Relaxed structures: Ag2CuAsO4

The amount of Cd in Ag2CuAsO4 was varied, by putting it in place of one Cu atom in cells of 64 and 40 atoms. In each cell the atoms and the lattice relaxed.

Ag2CuAsO4 (P1), relaxed in r2SCAN+D4:
8
Lattice="-0.4005 -5.0229 0.0512 -4.9929 -0.0331 0.0352 -2.2376 -2.1974 -4.191" pbc="T T T"
Ag -7.213 -2.232 -4.149
O -3.738 -3.658 -3.078
O -6.463 -5.357 -3.008
As -2.722 -4.599 -2.109
Ag -5.311 -2.321 -1.884
O -3.186 -0.886 -1.54
O -2.007 -3.642 -0.901
Cu -3.291 -2.055 -0.049

Cd substituting for Cu in Ag2CuAsO4 (P1), 12.5% Cd, relaxed in r2SCAN:
64
Lattice="10.0345 0.0315 -0.0251 1.2657 5.7218 -8.6743 4.521 4.4319 8.5752" pbc="T T T"
Ag 3.241 5.658 -6.459
Ag 8.204 5.751 -6.246
O 5.325 7.075 -6.012
O 10.366 7.088 -5.958
O 6.57 4.258 -5.442
O 1.631 4.303 -5.281
Cu 5.247 5.881 -4.531
Cu 10.284 5.936 -4.448
Ag 3.519 7.906 -4.441
Ag 8.16 2.902 -4.335
Ag 3.116 2.806 -4.223
O 4.32 4.745 -3.311
O 7.079 6.419 -3.32
O 9.364 4.796 -3.224
O 12.119 6.531 -3.186
As 3.125 5.467 -2.317
As 8.09 5.513 -2.302
Ag 5.595 7.929 -2.292
Ag 10.421 7.858 -2.185
Ag 5.083 2.799 -1.973
Ag 10.089 2.798 -2.024
O 7.24 4.199 -1.657
O 7.6 9.272 -1.657
O 2.271 4.187 -1.632
O 8.36 1.391 -1.053
O 3.983 6.385 -1.147
O 8.783 6.5 -1.101
O 3.364 1.415 -1.025
Cu 7.138 3.02 -0.15
Cu 7.475 8.104 -0.163
Ag 0.022 0.049 -0.054
Cu 2.086 3.026 -0.133
Ag 10.373 5.037 -0.108
Cd 12.901 7.985 -0.13
Ag 5.517 5.062 0.024
Ag 4.989 0.069 0.071
O 9.356 8.68 0.96
O 6.18 1.949 1.119
O 11.182 1.968 1.096
O 3.908 3.624 1.074
O 8.898 3.603 1.086
O 11.465 6.861 1.059
O 6.567 7.013 1.111
O 14.426 8.812 1.183
As 4.921 2.68 2.05
As 10.291 7.71 1.995
As 9.936 2.682 2.057
As 5.404 7.759 2.134
Ag 7.354 4.971 2.302
Ag 12.376 4.968 2.289
O 4.463 6.496 2.748
O 9.34 6.514 2.709
O 5.613 3.626 3.283
O 10.65 3.648 3.262
Cu 4.32 5.223 4.192
Cu 9.361 5.251 4.158
Ag 7.275 2.268 4.265
O 11.136 5.901 5.319
O 8.398 4.144 5.395
O 13.324 4.138 5.368
O 6.097 5.777 5.405
As 12.105 4.924 6.304
As 7.168 4.872 6.359
O 11.117 3.719 7.001

Cd substituting for Cu in Ag2CuAsO4 (P1), 12.5% Cd, relaxed in PBEsol:
64
Lattice="10.0222 0.0305 -0.0944 1.3238 5.6573 -8.6237 4.4558 4.3585 8.4699" pbc="T T T"
Ag 6.331 5.652 -8.64
Ag 3.272 5.57 -6.425
Ag 8.235 5.636 -6.279
O 5.327 6.989 -5.997
O 10.35 7.001 -5.991
O 6.612 4.246 -5.398
O 1.682 4.286 -5.24
Cu 5.283 5.804 -4.51
Cu 10.302 5.846 -4.482
Ag 3.56 7.794 -4.458
O 7.08 6.39 -3.359
O 4.345 4.667 -3.305
O 9.366 4.71 -3.27
O 12.114 6.481 -3.298
As 3.126 5.409 -2.326
As 8.093 5.457 -2.337
Ag 5.559 7.796 -2.27
Ag 10.428 7.724 -2.241
Ag 10.086 2.736 -2.073
Ag 5.088 2.73 -2.009
O 7.193 4.17 -1.673
O 7.57 9.151 -1.713
O 2.228 4.141 -1.636
O 8.383 1.413 -1.086
O 3.983 6.34 -1.141
O 8.817 6.451 -1.133
O 3.402 1.425 -1.016
Cu 7.131 2.961 -0.189
Ag 10.376 4.95 -0.196
Cd 12.819 7.897 -0.202
Cu 7.486 7.989 -0.215
Cu 2.095 2.972 -0.137
Ag 5.493 4.965 -0.035
O 9.332 8.6 0.868
O 6.156 1.87 1.043
O 11.165 1.913 1.011
O 3.882 3.599 1.008
O 8.872 3.586 0.98
O 11.44 6.727 1.005
O 6.57 6.889 1.032
O 14.418 8.736 1.012
As 10.258 7.613 1.925
As 4.904 2.637 1.989
As 9.906 2.648 1.971
As 5.393 7.658 2.05
Ag 12.341 4.848 2.189
Ag 7.326 4.873 2.22
O 9.26 6.436 2.638
O 4.412 6.403 2.657
O 5.62 3.602 3.219
O 10.622 3.625 3.189
Cu 4.313 5.139 4.109
Cu 9.328 5.164 4.074
Ag 12.676 7.209 4.074
Ag 7.242 2.2 4.162
Ag 7.592 7.116 4.249
O 11.097 5.863 5.145
O 13.307 4.065 5.212
O 8.358 4.047 5.286
O 6.049 5.728 5.285
As 12.069 4.869 6.141
As 7.124 4.805 6.251
O 11.051 3.662 6.818
Ag 4.498 4.392 8.384

Cd substituting for Cu in Ag2CuAsO4 (P1), 12.5% Cd, relaxed in r2SCAN+D4:
64
Lattice="10.0198 0.0504 -0.0519 1.2981 5.7304 -8.5875 4.4996 4.4013 8.4448" pbc="T T T"
Ag 6.293 5.793 -8.532
Ag 3.25 5.659 -6.395
Ag 8.211 5.757 -6.202
O 5.35 7.068 -6.003
O 10.382 7.099 -5.949
O 6.573 4.278 -5.385
O 1.647 4.312 -5.202
Cu 5.265 5.891 -4.514
Cu 10.303 5.956 -4.436
Ag 3.544 7.894 -4.419
Ag 8.176 2.924 -4.319
Ag 3.132 2.808 -4.18
O 4.34 4.755 -3.303
O 7.089 6.434 -3.329
O 9.377 4.814 -3.222
O 12.113 6.555 -3.194
As 3.136 5.462 -2.314
As 8.09 5.517 -2.314
Ag 5.588 7.91 -2.273
Ag 10.412 7.852 -2.162
Ag 5.072 2.8 -1.96
Ag 10.075 2.807 -2.029
O 2.291 4.164 -1.656
O 7.241 4.193 -1.695
O 7.622 9.242 -1.705
O 3.984 6.374 -1.135
O 8.771 6.494 -1.1
O 3.362 1.413 -0.998
O 8.351 1.408 -1.05
Cu 7.139 3.027 -0.182
Ag 10.38 5.039 -0.154
Cd 12.877 8.003 -0.183
Cu 7.48 8.09 -0.205
Cu 2.094 3.021 -0.149
Ag 5.529 5.06 -0.006
O 9.351 8.673 0.886
O 11.17 1.98 1.041
O 3.908 3.626 1.023
O 8.888 3.619 1.027
O 11.461 6.857 0.995
O 6.183 1.952 1.078
O 6.579 7.001 1.066
O 14.423 8.822 1.1
As 10.277 7.699 1.922
As 4.912 2.674 1.997
As 9.919 2.688 1.994
As 5.406 7.742 2.076
Ag 12.35 4.96 2.213
Ag 7.335 4.951 2.26
O 9.325 6.499 2.619
O 4.46 6.474 2.665
O 5.593 3.613 3.24
O 10.631 3.65 3.202
Cu 4.317 5.204 4.11
Cu 9.353 5.24 4.07
Ag 7.268 2.263 4.187
O 13.305 4.134 5.245
O 11.12 5.906 5.189
O 8.393 4.128 5.296
O 6.084 5.755 5.299
As 7.153 4.846 6.249
As 12.08 4.919 6.17
O 11.086 3.711 6.845
Ag 4.527 4.443 8.38

Cd substituting for Cu in Ag2CuAsO4 (P1), 12.5% Cd, relaxed in HSE06:
64
Lattice="10.0552 -0.1497 0.2159 0.9566 5.5325 -8.9505 4.6575 4.5389 9.1966" pbc="T T T"
Ag 3.116 5.455 -6.693
Ag 8.072 5.491 -6.293
O 4.928 6.972 -5.836
O 9.991 6.884 -5.676
O 6.415 4.014 -5.596
O 1.43 4.147 -5.602
Ag 2.949 2.772 -4.395
Cu 5.05 5.645 -4.443
Ag 7.938 2.725 -4.309
Cu 10.102 5.57 -4.269
O 4.087 4.538 -3.164
O 6.982 6.183 -3.16
O 9.143 4.46 -3.003
O 12.018 6.213 -2.927
Ag 5.534 7.784 -2.305
As 2.949 5.371 -2.209
As 7.955 5.3 -2.097
Ag 5.092 2.65 -2.01
Ag 10.364 7.663 -2.041
Ag 10.105 2.559 -1.916
O 7.008 4.14 -1.313
O 7.249 9.233 -1.254
O 12.051 4.105 -1.174
O 3.311 1.345 -1.112
O 3.844 6.314 -1.099
O 12.205 9.179 -1.093
O 8.348 1.211 -0.967
O 8.709 6.313 -0.973
Cu 2.008 2.947 0.017
Ag 4.932 0.159 0.121
Cu 7.091 2.831 0.122
Ag 10.066 0.043 0.179
Ag 5.381 5.035 0.24
Cu 7.397 7.946 0.188
Ag 10.216 4.96 0.256
Cd 12.91 7.683 0.336
O 3.948 3.562 1.363
O 9.328 8.533 1.437
O 6.109 1.801 1.454
O 8.941 3.433 1.482
O 11.387 6.695 1.547
O 6.425 6.87 1.494
O 11.141 1.733 1.558
O 14.373 8.532 1.713
As 4.923 2.628 2.375
As 9.951 2.538 2.492
As 10.256 7.586 2.479
As 5.306 7.696 2.483
Ag 7.422 4.914 2.572
Ag 12.456 4.814 2.715
O 9.281 6.456 3.268
O 14.366 6.398 3.428
O 5.679 3.591 3.543
O 10.704 3.524 3.64
Cu 4.348 5.211 4.628
Ag 7.3 2.327 4.708
Cu 9.403 5.15 4.699
Ag 12.327 2.219 4.784
O 6.215 5.805 5.932
O 8.406 4.088 5.999
O 13.396 3.979 6.132
O 11.249 5.739 6.054
As 7.223 4.895 6.936
As 12.22 4.806 7.066

Cd substituting for Cu in Ag2CuAsO4 (P1), 20% Cd, relaxed in r2SCAN:
40
Lattice="-0.8737 -0.6584 8.6827 7.2998 2.2134 4.3065 -2.3915 7.2775 4.2746" pbc="T T T"
As -0.119 2.644 2.093
O 3.886 1.483 2.719
O 0.559 3.653 3.283
Cu -0.718 5.261 4.208
Ag 2.192 2.19 4.299
O 3.402 4.039 5.348
O 0.808 0.738 5.444
O -1.586 4.151 5.501
O 1.173 5.795 5.477
As 2.207 4.773 6.343
Ag -0.481 7.202 6.433
Ag -0.777 2.093 6.684
Ag 4.213 2.21 6.8
O 1.35 3.496 7.037
O 6.372 3.531 7.076
O 3.061 5.695 7.514
O 2.554 0.728 7.628
O -2.042 5.828 7.701
Cu 1.225 2.344 8.559
Cu 6.283 2.35 8.601
Cd 1.982 7.299 8.554
Ag -0.479 4.336 8.663
Ag 4.664 4.45 8.716
O 3.022 3.01 9.705
O 0.276 1.283 9.834
O 0.557 6.212 9.799
O 3.509 8.11 9.891
As 3.988 2.038 10.702
As -0.621 7.051 10.733
As 4.523 7.088 10.817
Ag 1.446 4.272 11.016
O -1.574 5.839 11.436
O 3.581 5.811 11.397
O 4.745 2.969 11.908
Cu 3.481 4.549 12.837
Ag 1.744 6.578 12.937
Ag 6.373 1.64 12.954
O 5.272 5.082 14.069
O 2.829 8.525 14.06
Ag 3.797 6.601 15.085

Cd substituting for Cu in Ag2CuAsO4 (P1), 20% Cd, relaxed in PBEsol:
40
Lattice="-0.9315 -0.6719 8.6244 7.2485 2.1793 4.2179 -2.4094 7.1744 4.2409" pbc="T T T"
As -0.13 2.618 2.073
O 3.845 1.464 2.63
O 0.57 3.619 3.28
Ag 2.19 2.101 4.213
Cu -0.734 5.173 4.181
O 3.356 3.95 5.268
O 0.777 0.749 5.373
O -1.614 4.052 5.448
O 1.115 5.746 5.376
As 2.146 4.705 6.26
Ag -0.533 7.079 6.386
Ag -0.823 2.019 6.632
Ag 4.15 2.142 6.701
O 1.248 3.445 6.967
O 6.271 3.477 6.967
O 3.012 5.636 7.44
O 2.522 0.736 7.588
O -2.053 5.773 7.657
Cu 1.174 2.287 8.488
Cu 6.224 2.304 8.491
Cd 1.87 7.205 8.47
Ag -0.541 4.234 8.584
Ag 4.595 4.356 8.584
O 2.944 2.997 9.573
O 0.209 1.22 9.741
O 0.504 6.067 9.728
O 3.436 8.027 9.748
As 3.919 2.008 10.573
As -0.68 6.94 10.652
As 4.442 6.98 10.685
Ag 1.366 4.156 10.918
O 3.463 5.721 11.285
O -1.667 5.735 11.352
O 4.676 2.94 11.804
Cu 3.392 4.453 12.723
Ag 6.274 1.559 12.786
Ag 1.669 6.441 12.809
O 5.144 5.036 13.905
O 2.757 8.374 13.901
Ag 3.644 6.462 14.988

Cd substituting for Cu in Ag2CuAsO4 (P1), 20% Cd, relaxed in r2SCAN+D4:
40
Lattice="-0.8988 -0.6859 8.5776 7.2781 2.2093 4.2238 -2.3835 7.2375 4.2045" pbc="T T T"
As -0.119 2.63 2.056
O 3.87 1.483 2.632
O 0.561 3.627 3.253
Cu -0.709 5.23 4.145
Ag 2.193 2.16 4.236
O 3.393 4.023 5.247
O 0.792 0.726 5.363
O -1.576 4.119 5.432
O 1.154 5.773 5.384
As 2.189 4.744 6.238
Ag -0.501 7.155 6.369
Ag -0.8 2.054 6.606
Ag 4.172 2.185 6.688
O 1.343 3.451 6.91
O 6.346 3.509 6.936
O 3.036 5.663 7.413
O 2.525 0.707 7.547
O -2.055 5.781 7.625
Cu 1.212 2.306 8.437
Cd 1.948 7.28 8.415
Cu 6.255 2.335 8.462
Ag -0.48 4.289 8.537
Ag 4.651 4.427 8.569
O 3 2.996 9.54
O 0.255 1.244 9.699
O 0.551 6.162 9.652
O 3.497 8.076 9.725
As 3.955 2.015 10.536
As -0.635 6.991 10.579
As 4.497 7.044 10.649
Ag 1.41 4.218 10.865
O 3.548 5.763 11.203
O -1.585 5.77 11.261
O 4.704 2.936 11.752
Cu 3.452 4.51 12.648
Ag 6.333 1.597 12.76
Ag 1.72 6.517 12.758
O 2.812 8.464 13.839
O 5.233 5.051 13.851
Ag 3.743 6.535 14.898

Cd substituting for Cu in Ag2CuAsO4 (P1), 20% Cd, relaxed in HSE06:
40
Lattice="-0.6537 -0.4574 9.0549 7.3856 2.1826 4.7336 -2.4236 7.4315 4.5742" pbc="T T T"
As -0.131 2.68 2.254
O 3.917 1.464 3.179
O 0.577 3.724 3.381
Cu -0.718 5.321 4.481
Ag 2.186 2.445 4.572
O 0.977 0.825 5.752
O -1.601 4.243 5.831
O 3.418 4.064 5.896
O 1.302 5.898 5.909
As 2.277 4.899 6.847
Ag -0.333 7.35 6.755
Ag -0.576 2.266 6.894
Ag 4.459 2.278 7.22
O 1.315 3.768 7.65
O 6.362 3.672 7.789
O 2.748 0.84 7.91
O 3.155 5.828 7.983
O -1.97 6.018 7.96
Ag -0.696 -0.245 9.008
Cu 1.399 2.488 9.093
Ag -0.418 4.658 9.139
Cd 2.191 7.39 9.179
Cu 6.516 2.371 9.258
Ag 4.723 4.594 9.344
O 0.434 1.427 10.404
O 3.26 3.084 10.402
O 0.65 6.439 10.412
O 3.66 8.224 10.57
As -0.487 7.316 11.35
As 4.234 2.149 11.416
Ag 1.729 4.517 11.557
As 4.646 7.234 11.552
O -1.467 6.177 12.13
O 3.655 6.062 12.256
O 5.032 3.12 12.551
Cu 3.737 4.699 13.649
Ag 1.901 6.954 13.694
O 5.606 5.259 14.978
O 2.971 8.731 15.059
Ag 4.175 6.87 15.839
